Relaxed structures: Pt4Ni3Sn

Films of Pt4Ni3Sn with (100) faces were cut to different thicknesses. Each has the bulk's composition, and bare surfaces. Indices refer to the conventional cell of the ordered crystal (I4/mmm). On the tetragonal axes of the simpler crystal in which Ni and Sn aren't told apart, (100) is of the type {110}. The in-plane lattice was held at the bulk's, and all atoms relaxed.

Pt4Ni3Sn (I4/mmm), spin-polarized, relaxed in PBEsol:
{"group": "I4/mmm", "cell": {"a": 3.896, "c": 14.623}, "sites": [["Ni", "2a", 0, 0, 0], ["Ni", "4e", 0, 0, 0.2487], ["Pt", "8g", 0, 0.5, 0.1321], ["Sn", "2b", 0, 0, 0.5]]}

Pt4Ni3Sn (I4/mmm), spin-polarized, relaxed in r2SCAN (doubtful):
{"group": "I4/mmm", "cell": {"a": 3.932, "c": 14.647}, "sites": [["Ni", "2a", 0, 0, 0], ["Ni", "4e", 0, 0, 0.2483], ["Pt", "8g", 0, 0.5, 0.1325], ["Sn", "2b", 0, 0, 0.5]]}

The (100) surface of Pt4Ni3Sn (I4/mmm), 3.9 Å film, spin-polarized, relaxed in PBEsol:
16
Lattice="14.6218 0 0 0 3.8956 0 0 0 14.9477" pbc="T T F"
Sn 0 1.948 6.01
Pt 1.916 0 6.425
Pt 12.706 0 6.425
Pt 5.611 0 6.72
Pt 9.011 0 6.72
Ni 3.691 1.948 6.687
Ni 10.931 1.948 6.687
Ni 7.311 1.948 6.767
Ni 0 0 8.181
Pt 1.7 1.948 8.228
Pt 12.922 1.948 8.228
Ni 3.62 0 8.26
Ni 11.002 0 8.26
Pt 5.395 1.948 8.522
Pt 9.227 1.948 8.522
Sn 7.311 0 8.937

The (100) surface of Pt4Ni3Sn (I4/mmm), 3.9 Å film, spin-polarized, relaxed in r2SCAN (doubtful):
16
Lattice="14.6474 0 0 0 3.932 0 0 0 14.9477" pbc="T T F"
Sn 0 1.966 5.951
Pt 1.873 0 6.39
Pt 12.774 0 6.39
Ni 3.722 1.966 6.638
Ni 10.926 1.966 6.638
Pt 5.608 0 6.74
Pt 9.039 0 6.74
Ni 7.324 1.966 6.745
Ni 0 0 8.203
Pt 1.716 1.966 8.207
Pt 12.932 1.966 8.207
Ni 3.602 0 8.31
Ni 11.045 0 8.31
Pt 5.45 1.966 8.558
Pt 9.197 1.966 8.558
Sn 7.324 0 8.997

The (100) surface of Pt4Ni3Sn (I4/mmm), 5.8 Å film, spin-polarized, relaxed in PBEsol:
24
Lattice="14.6218 0 0 0 3.8956 0 0 0 16.8954" pbc="T T F"
Sn 0 1.948 6.21
Pt 1.875 0 6.589
Pt 5.35 0 6.586
Pt 9.272 0 6.586
Pt 12.747 0 6.589
Ni 3.607 1.948 6.643
Ni 7.311 1.948 6.644
Ni 11.015 1.948 6.643
Ni 0 0 8.448
Ni 3.599 0 8.448
Sn 7.311 0 8.448
Ni 11.022 0 8.448
Pt 1.781 1.948 8.448
Pt 5.356 1.948 8.448
Pt 9.266 1.948 8.448
Pt 12.841 1.948 8.448
Pt 1.875 0 10.306
Pt 5.35 0 10.31
Pt 9.272 0 10.31
Pt 12.747 0 10.306
Ni 3.607 1.948 10.252
Ni 7.311 1.948 10.251
Ni 11.015 1.948 10.252
Sn 0 1.948 10.685

The (100) surface of Pt4Ni3Sn (I4/mmm), 5.8 Å film, spin-polarized, relaxed in r2SCAN (doubtful):
24
Lattice="14.6474 0 0 0 3.932 0 0 0 16.8954" pbc="T T F"
Sn 0 1.966 6.196
Pt 1.843 0 6.562
Pt 5.359 0 6.569
Pt 9.289 0 6.569
Pt 12.804 0 6.562
Ni 3.641 1.966 6.574
Ni 7.324 1.966 6.606
Ni 11.006 1.966 6.574
Ni 0 0 8.448
Ni 3.611 0 8.448
Sn 7.324 0 8.448
Ni 11.036 0 8.448
Pt 1.79 1.966 8.448
Pt 5.355 1.966 8.448
Pt 9.293 1.966 8.448
Pt 12.858 1.966 8.448
Pt 1.843 0 10.333
Pt 5.359 0 10.326
Pt 9.289 0 10.326
Pt 12.804 0 10.333
Ni 3.641 1.966 10.322
Ni 7.324 1.966 10.29
Ni 11.006 1.966 10.322
Sn 0 1.966 10.699

The (100) surface of Pt4Ni3Sn (I4/mmm), 7.8 Å film, spin-polarized, relaxed in PBEsol:
32
Lattice="14.6218 0 0 0 3.8956 0 0 0 18.8431" pbc="T T F"
Sn 0 1.948 6.265
Pt 1.895 0 6.621
Pt 5.277 0 6.55
Pt 9.345 0 6.55
Pt 12.727 0 6.621
Ni 7.311 1.948 6.562
Ni 3.6 1.948 6.663
Ni 11.022 1.948 6.663
Sn 7.311 0 8.292
Pt 5.391 1.948 8.448
Pt 9.231 1.948 8.448
Ni 0 0 8.49
Ni 3.625 0 8.492
Ni 10.997 0 8.492
Pt 1.824 1.948 8.485
Pt 12.798 1.948 8.485
Pt 1.92 0 10.395
Pt 5.487 0 10.358
Pt 9.135 0 10.358
Pt 12.702 0 10.395
Ni 3.686 1.948 10.351
Ni 7.311 1.948 10.353
Ni 10.936 1.948 10.351
Sn 0 1.948 10.551
Ni 3.711 0 12.18
Ni 10.911 0 12.18
Pt 5.416 1.948 12.223
Pt 9.206 1.948 12.223
Ni 0 0 12.281
Pt 2.034 1.948 12.293
Pt 12.588 1.948 12.293
Sn 7.311 0 12.578

The (100) surface of Pt4Ni3Sn (I4/mmm), 9.7 Å film, spin-polarized, relaxed in PBEsol:
40
Lattice="14.6218 0 0 0 3.8956 0 0 0 20.7908" pbc="T T F"
Sn 0 1.948 6.267
Pt 1.915 0 6.585
Pt 5.329 0 6.579
Pt 9.293 0 6.579
Pt 12.707 0 6.585
Ni 3.64 1.948 6.634
Ni 7.311 1.948 6.635
Ni 10.982 1.948 6.634
Ni 0 0 8.423
Sn 7.311 0 8.391
Ni 3.626 0 8.484
Ni 10.996 0 8.484
Pt 1.869 1.948 8.45
Pt 5.369 1.948 8.478
Pt 9.252 1.948 8.478
Pt 12.753 1.948 8.45
Pt 1.909 0 10.395
Pt 5.406 0 10.395
Pt 9.216 0 10.395
Pt 12.713 0 10.395
Sn 0 1.948 10.395
Ni 3.657 1.948 10.395
Ni 7.311 1.948 10.395
Ni 10.964 1.948 10.395
Ni 3.626 0 12.307
Ni 10.996 0 12.307
Pt 1.869 1.948 12.341
Pt 5.369 1.948 12.313
Pt 9.252 1.948 12.313
Pt 12.753 1.948 12.341
Ni 0 0 12.367
Sn 7.311 0 12.4
Pt 1.915 0 14.206
Pt 5.329 0 14.212
Pt 9.293 0 14.212
Pt 12.707 0 14.206
Ni 3.64 1.948 14.157
Ni 7.311 1.948 14.155
Ni 10.982 1.948 14.157
Sn 0 1.948 14.524

The (100) surface of Pt4Ni3Sn (I4/mmm), 9.7 Å film, spin-polarized, relaxed in r2SCAN (doubtful):
40
Lattice="14.6474 0 0 0 3.932 0 0 0 20.7908" pbc="T T F"
Sn 0 1.966 6.192
Pt 1.877 0 6.543
Pt 5.406 0 6.544
Pt 9.241 0 6.544
Pt 12.77 0 6.543
Ni 3.648 1.966 6.547
Ni 10.999 1.966 6.547
Ni 7.324 1.966 6.572
Ni 0 0 8.425
Ni 3.624 0 8.414
Sn 7.324 0 8.411
Ni 11.023 0 8.414
Pt 1.896 1.966 8.414
Pt 12.751 1.966 8.414
Pt 5.398 1.966 8.462
Pt 9.25 1.966 8.462
Pt 1.905 0 10.395
Pt 5.357 0 10.395
Pt 9.29 0 10.395
Pt 12.742 0 10.395
Sn 0 1.966 10.395
Ni 3.663 1.966 10.395
Ni 7.324 1.966 10.395
Ni 10.984 1.966 10.395
Pt 5.398 1.966 12.329
Pt 9.25 1.966 12.329
Ni 0 0 12.365
Ni 3.624 0 12.377
Sn 7.324 0 12.38
Ni 11.023 0 12.377
Pt 1.896 1.966 12.376
Pt 12.751 1.966 12.376
Pt 1.877 0 14.248
Pt 5.406 0 14.247
Pt 9.241 0 14.247
Pt 12.77 0 14.248
Ni 3.648 1.966 14.244
Ni 7.324 1.966 14.218
Ni 10.999 1.966 14.244
Sn 0 1.966 14.599
